Relaxed structures: InSb

Biaxial strain was applied to InSb in the (0001) plane. Positive strain is tensile. The atoms and the rest of the lattice relaxed, so that the only stress is the imposed one.

InSb (P63mc), relaxed in TPSS (VASP):
{"group": "P6_3mc", "cell": {"a": 4.659, "c": 7.651}, "sites": [["In", "2b", "1/3", "2/3", 0.0122], ["Sb", "2b", "1/3", "2/3", 0.6378]]}

InSb (P63mc), relaxed in AM05 (SIESTA):
{"group": "P6_3mc", "cell": {"a": 4.635, "c": 7.617}, "sites": [["In", "2b", "1/3", "2/3", 0.0121], ["Sb", "2b", "1/3", "2/3", 0.6379]]}

InSb (P63mc), -2% biaxial strain in the (0001) plane, relaxed in r2SCAN (VASP):
{"group": "P6_3mc", "cell": {"a": 4.532, "c": 7.683}, "sites": [["In", "2b", "1/3", "2/3", 0.0096], ["Sb", "2b", "1/3", "2/3", 0.6404]]}

InSb (P63mc), -2% biaxial strain in the (0001) plane, relaxed in PBEsol (Quantum ESPRESSO):
{"group": "P6_3mc", "cell": {"a": 4.501, "c": 7.642}, "sites": [["In", "2b", "1/3", "2/3", 0.0093], ["Sb", "2b", "1/3", "2/3", 0.6407]]}

InSb (P63mc), -2% biaxial strain in the (0001) plane, relaxed in LDA (VASP):
{"group": "P6_3mc", "cell": {"a": 4.464, "c": 7.585}, "sites": [["In", "2b", "1/3", "2/3", 0.0091], ["Sb", "2b", "1/3", "2/3", 0.6409]]}

InSb (P63mc), -2% biaxial strain in the (0001) plane, relaxed in TPSS (VASP):
{"group": "P6_3mc", "cell": {"a": 4.566, "c": 7.733}, "sites": [["In", "2b", "1/3", "2/3", 0.0097], ["Sb", "2b", "1/3", "2/3", 0.6403]]}

InSb (P63mc), -2% biaxial strain in the (0001) plane, relaxed in AM05 (SIESTA):
{"group": "P6_3mc", "cell": {"a": 4.542, "c": 7.7}, "sites": [["In", "2b", "1/3", "2/3", 0.0095], ["Sb", "2b", "1/3", "2/3", 0.6405]]}

InSb (P63mc), -1% biaxial strain in the (0001) plane, relaxed in r2SCAN (VASP):
{"group": "P6_3mc", "cell": {"a": 4.578, "c": 7.645}, "sites": [["In", "2b", "1/3", "2/3", 0.0108], ["Sb", "2b", "1/3", "2/3", 0.6392]]}

InSb (P63mc), -1% biaxial strain in the (0001) plane, relaxed in LDA (VASP):
{"group": "P6_3mc", "cell": {"a": 4.509, "c": 7.541}, "sites": [["In", "2b", "1/3", "2/3", 0.0106], ["Sb", "2b", "1/3", "2/3", 0.6394]]}

InSb (P63mc), -1% biaxial strain in the (0001) plane, relaxed in TPSS (VASP):
{"group": "P6_3mc", "cell": {"a": 4.613, "c": 7.69}, "sites": [["In", "2b", "1/3", "2/3", 0.011], ["Sb", "2b", "1/3", "2/3", 0.639]]}

InSb (P63mc), -1% biaxial strain in the (0001) plane, relaxed in AM05 (SIESTA):
{"group": "P6_3mc", "cell": {"a": 4.588, "c": 7.658}, "sites": [["In", "2b", "1/3", "2/3", 0.0108], ["Sb", "2b", "1/3", "2/3", 0.6392]]}

InSb (P63mc), +1% biaxial strain in the (0001) plane, relaxed in r2SCAN (VASP):
{"group": "P6_3mc", "cell": {"a": 4.671, "c": 7.582}, "sites": [["In", "2b", "1/3", "2/3", 0.0131], ["Sb", "2b", "1/3", "2/3", 0.6369]]}

InSb (P63mc), +1% biaxial strain in the (0001) plane, relaxed in PBEsol (Quantum ESPRESSO):
{"group": "P6_3mc", "cell": {"a": 4.639, "c": 7.515}, "sites": [["In", "2b", "1/3", "2/3", 0.0133], ["Sb", "2b", "1/3", "2/3", 0.6367]]}

InSb (P63mc), +1% biaxial strain in the (0001) plane, relaxed in LDA (VASP):
{"group": "P6_3mc", "cell": {"a": 4.601, "c": 7.459}, "sites": [["In", "2b", "1/3", "2/3", 0.0132], ["Sb", "2b", "1/3", "2/3", 0.6368]]}

InSb (P63mc), +1% biaxial strain in the (0001) plane, relaxed in TPSS (VASP):
{"group": "P6_3mc", "cell": {"a": 4.706, "c": 7.613}, "sites": [["In", "2b", "1/3", "2/3", 0.0135], ["Sb", "2b", "1/3", "2/3", 0.6365]]}

InSb (P63mc), +1% biaxial strain in the (0001) plane, relaxed in AM05 (SIESTA):
{"group": "P6_3mc", "cell": {"a": 4.681, "c": 7.576}, "sites": [["In", "2b", "1/3", "2/3", 0.0134], ["Sb", "2b", "1/3", "2/3", 0.6366]]}

InSb (P63mc), +2% biaxial strain in the (0001) plane, relaxed in r2SCAN (VASP):
{"group": "P6_3mc", "cell": {"a": 4.717, "c": 7.542}, "sites": [["In", "2b", "1/3", "2/3", 0.0143], ["Sb", "2b", "1/3", "2/3", 0.6357]]}

InSb (P63mc), +2% biaxial strain in the (0001) plane, relaxed in PBEsol (Quantum ESPRESSO):
{"group": "P6_3mc", "cell": {"a": 4.685, "c": 7.465}, "sites": [["In", "2b", "1/3", "2/3", 0.0149], ["Sb", "2b", "1/3", "2/3", 0.6351]]}

InSb (P63mc), +2% biaxial strain in the (0001) plane, relaxed in LDA (VASP):
{"group": "P6_3mc", "cell": {"a": 4.646, "c": 7.409}, "sites": [["In", "2b", "1/3", "2/3", 0.0148], ["Sb", "2b", "1/3", "2/3", 0.6352]]}

InSb (P63mc), +2% biaxial strain in the (0001) plane, relaxed in TPSS (VASP):
{"group": "P6_3mc", "cell": {"a": 4.753, "c": 7.572}, "sites": [["In", "2b", "1/3", "2/3", 0.0148], ["Sb", "2b", "1/3", "2/3", 0.6352]]}

InSb (P63mc), +2% biaxial strain in the (0001) plane, relaxed in AM05 (SIESTA):
{"group": "P6_3mc", "cell": {"a": 4.727, "c": 7.537}, "sites": [["In", "2b", "1/3", "2/3", 0.0147], ["Sb", "2b", "1/3", "2/3", 0.6353]]}

InSb (P63mc), +2% biaxial strain in the (0001) plane, other dimensions held, relaxed in r2SCAN (VASP):
{"group": "P6_3mc", "cell": {"a": 4.717, "c": 7.612}, "sites": [["In", "2b", "1/3", "2/3", 0.0135], ["Sb", "2b", "1/3", "2/3", 0.6365]]}

InSb (P63mc), +2% biaxial strain in the (0001) plane, other dimensions held, relaxed in PBEsol (Quantum ESPRESSO):
{"group": "P6_3mc", "cell": {"a": 4.685, "c": 7.555}, "sites": [["In", "2b", "1/3", "2/3", 0.0136], ["Sb", "2b", "1/3", "2/3", 0.6364]]}

InSb (P63mc), +2% biaxial strain in the (0001) plane, other dimensions held, relaxed in LDA (VASP):
{"group": "P6_3mc", "cell": {"a": 4.646, "c": 7.499}, "sites": [["In", "2b", "1/3", "2/3", 0.0136], ["Sb", "2b", "1/3", "2/3", 0.6364]]}

InSb (P63mc), +2% biaxial strain in the (0001) plane, other dimensions held, relaxed in TPSS (VASP):
{"group": "P6_3mc", "cell": {"a": 4.753, "c": 7.651}, "sites": [["In", "2b", "1/3", "2/3", 0.0138], ["Sb", "2b", "1/3", "2/3", 0.6362]]}

InSb (P63mc), +2% biaxial strain in the (0001) plane, other dimensions held, relaxed in AM05 (SIESTA):
{"group": "P6_3mc", "cell": {"a": 4.727, "c": 7.617}, "sites": [["In", "2b", "1/3", "2/3", 0.0137], ["Sb", "2b", "1/3", "2/3", 0.6363]]}
